Mg3GeS2Se2 (Cmmm)

Mg3GeS2Se2 was built from Pb3SnS2Se2 (Cmmm; itself made from PbSe by substitution) by replacing Sn by Ge, then replacing Pb by Mg.

VASP relaxed the cell in r2SCAN, with PBE PAW potentials (Mg, S, Ge_d, Se), a 500 eV cutoff, Gaussian smearing of 0.1 eV. That geometry also served for the hybrid HSE06 (VASP). A copy was also relaxed with PBEsol (VASP).

Computing times, on virtual CPUs of a shared Intel Xeon server
Method | k-points | One run
r2SCAN (VASP) | 5×5×8 | 3.9 min on 2 CPUs
PBEsol (VASP) | 5×5×8 | 97 s on 1 CPU
HSE06 (VASP) | 6×6×8 | 11 min on 16 CPUs
One run is the wall time to compute the 8-atom cell from scratch, at fixed geometry with those k-points, plus any analysis of its bands, orbitals and charges, which differs between methods. HSE06 (VASP) takes its exact exchange from every second k-point along each axis.

The formation energy's elemental references include the S8 molecule. Optical values are for the mean permittivity over polarisations, from direct transitions, broadened by 0.1 eV or more, and lack excitons, local fields and phonons. They have a k-mesh of their own (8×8×12), which can leave them a few per cent off. For HSE06 they come from the transitions of r2SCAN, all moved by the difference between the direct gaps, which can jump by a few tenths of an eV where that gap changes its k-point or its bands. The onset of absorption is not the band gap. In tests on known crystals, it was typically 23% too low in PBEsol and 8% too low in r2SCAN, but 9% too high with the hybrid HSE06. In tests on transparent crystals, the index at 589 nm was typically 11% too high in PBEsol and 6% too high in r2SCAN, and 3 or 4% off with the hybrid HSE06.

Band gap (eV): r2SCAN gives 1.53, HSE06 gives 1.83, PBEsol gives 1.17
Formation energy (eV/atom): r2SCAN gives −1.163, PBEsol gives −1.052
Volume per atom (Å³): r2SCAN gives 19.68, PBEsol gives 19.40
Onset of strong absorption (10 per μm), in eV: r2SCAN gives 2.58, HSE06 gives 2.88, PBEsol gives 2.25
Reflectance at 589 nm (%): r2SCAN gives 29.6, HSE06 gives 26.7, PBEsol gives 36.1

In r2SCAN the gap is indirect; the valence edge is mainly Se p and Ge s; the conduction edge is mainly Ge p and Mg s.

At 0 K, the machine-learned potential PET-OMat-S finds no imaginary vibration in a supercell of 64 atoms.

The crystal is orthorhombic (Cmmm). Its primitive cell in JSON:
{"lattice_angstrom": [[3.8246, -5.3774, 0.0], [3.8246, 5.3774, 0.0], [0.0, 0.0, 3.8284]], "species": ["S", "S", "Se", "Se", "Ge", "Mg", "Mg", "Mg"], "fractional": [[0.2531, 0.7469, 0.5], [0.7469, 0.2531, 0.5], [0.2572, 0.2572, 0.0], [0.7428, 0.7428, 0.0], [0.0, 0.0, 0.5], [0.5, 0.0, 0.0], [0.5, 0.5, 0.5], [0.0, 0.5, 0.0]]}